WPd9Zn2 (P4/mmm)

The starting structure is a calculated one from the Alexandria database (agm005869682).

How was it computed?
The geometry is from r2SCAN (our DFT code, 500 eV cutoff) under symmetry constraints. Values from PBEsol (our DFT code), the machine-learned potential PET-MAD-S 1.6 and the hybrid HSE06 (our DFT code) follow a separate relaxation.

Computing times, on virtual CPUs of a shared AMD EPYC server
Method | k-points | One run
r2SCAN (our DFT code) | 9×9×3 | 72 s on 1 CPU
r2SCAN (GPAW) | 9×9×3 | not given
PBEsol (our DFT code) | 9×9×3 | 40 s on 1 CPU
MS-PBEl (VASP) | 9×9×3 | not given
r2SCAN+SOC (our DFT code) | 9×9×3 | 68 s on 2 CPUs
HSE06 (our DFT code) | 9×9×3 | 33 s on 12 CPUs
PET-MAD-S 1.6 | n/a | under 1 s on 1 CPU
One run is the wall time to compute the 12-atom cell from scratch, at fixed geometry with those k-points, plus any analysis of its bands, orbitals and charges, which differs between methods.

HSE06 tends to make a metal's bands too wide and its moments too large, so a GGA is often nearer to measurement. The density of states is a broadened average over interpolated bands, and can be 20% or more from the value at the Fermi level itself.

What does the calculation predict?
Property | r2SCAN | PBEsol | PET-MAD-S 1.6 | HSE06
Formation energy (eV/atom) | −0.262 | −0.276 | −0.281 | −0.360
Bulk modulus (GPa) | n/a | 198 | 162 | 172
Density of states within 0.4 eV of E_F (states/eV per atom) | 0.65 | 0.70 | n/a | 0.41
Shear modulus (GPa) | n/a | 74 | 70 | 69

What is known of its stability?
At 0 K, PBEsol finds no imaginary vibration at the zone centre.

Where are the atoms?
The crystal is tetragonal (P4/mmm). Its primitive cell in extended XYZ format, in Å:
12
Lattice="3.8752 0 0 0 3.8752 0 0 0 11.7183" pbc="T T T"
Zn 0 0 3.987
Zn 0 0 7.731
Pd 1.938 1.938 0
Pd 0 1.938 5.859
Pd 1.938 0 5.859
Pd 1.938 1.938 3.869
Pd 1.938 1.938 7.849
Pd 0 1.938 1.893
Pd 0 1.938 9.825
Pd 1.938 0 1.893
Pd 1.938 0 9.825
W 0 0 0